Relaxed structures: CoFe

A uniaxial stress strained CoFe along [100]. Positive strain is tensile. The atoms and the rest of the lattice relaxed, so that the only stress is the imposed one.

CoFe (Cmmm), +1.5% uniaxial strain along [100], spin-polarized, relaxed in PBEsol (GPAW):
{"group": "Cmmm", "cell": {"a": 2.831, "b": 3.976, "c": 3.933}, "sites": [["Co", "2a", 0, 0, 0], ["Fe", "2c", 0, 0.5, 0.5]]}

CoFe (Cmmm), +3% uniaxial strain along [100], spin-polarized, relaxed in PBEsol (GPAW):
{"group": "Cmmm", "cell": {"a": 2.873, "b": 3.955, "c": 3.91}, "sites": [["Co", "2a", 0, 0, 0], ["Fe", "2c", 0, 0.5, 0.5]]}

CoFe (Cmmm), +4.5% uniaxial strain along [100], spin-polarized, relaxed in PBEsol (GPAW):
{"group": "Cmmm", "cell": {"a": 2.915, "b": 3.934, "c": 3.887}, "sites": [["Co", "2a", 0, 0, 0], ["Fe", "2c", 0, 0.5, 0.5]]}

CoFe (Cmmm), +4.5% uniaxial strain along [100], other dimensions held, spin-polarized, relaxed in PBEsol (GPAW):
{"group": "Cmmm", "cell": {"a": 2.915, "b": 3.998, "c": 3.957}, "sites": [["Co", "2a", 0, 0, 0], ["Fe", "2c", 0, 0.5, 0.5]]}
